TaWRh6 (P4/mmm)

TaWRh6 was built from TaNbCo6 (P4/mmm; itself made from NbCo3 by substitution) by replacing Nb by W, then replacing Co by Rh.

PBEsol: plane-wave DFT (Quantum ESPRESSO), gave the structure
PET-OMat-S: machine-learned potential, relaxed for itself

Computing times, on virtual CPUs of a shared server
Method | k-points | One run
PBEsol (Quantum ESPRESSO) | 10×10×5 | 2.2 min on 8 CPUs
r2SCAN (GPAW) | 10×10×5 | not given
PET-OMat-S | n/a | under 1 s on 1 CPU
One run is the wall time to compute the 8-atom cell from scratch, at fixed geometry with those k-points, plus any analysis of its bands, orbitals and charges, which differs between methods.

The density of states is a broadened average over interpolated bands, and can be 20% or more from the value at the Fermi level itself.

The crystal is tetragonal (P4/mmm). Its primitive cell in JSON:
{"lattice_angstrom": [[3.8314, 0.0, 0.0], [0.0, 0.0, -3.8314], [0.0, 7.6695, 0.0]], "species": ["Rh", "Rh", "Rh", "Rh", "Rh", "Rh", "W", "Ta"], "fractional": [[0.5, 0.0, 0.2453], [0.0, 0.5, 0.2453], [0.5, 0.5, 0.0], [0.5, 0.0, 0.7547], [0.0, 0.5, 0.7547], [0.5, 0.5, 0.5], [0.0, 0.0, 0.0], [0.0, 0.0, 0.5]]}

Property | PBEsol | PET-OMat-S
Formation energy (eV/atom) | −0.451 | −0.427
Volume per atom (Å³) | 14.07 | 14.56
Bulk modulus (GPa) | n/a | 261
Density of states at E_F (states/eV per atom) | 0.56 | n/a
Shear modulus (GPa) | n/a | 148
Highest phonon at Γ (cm⁻¹) | n/a | 218

It has no band gap in PBEsol, and the states at the Fermi level are mainly Rh d.

At 0 K, local-orbital PBE in the program CP2K finds no imaginary vibration at the zone centre.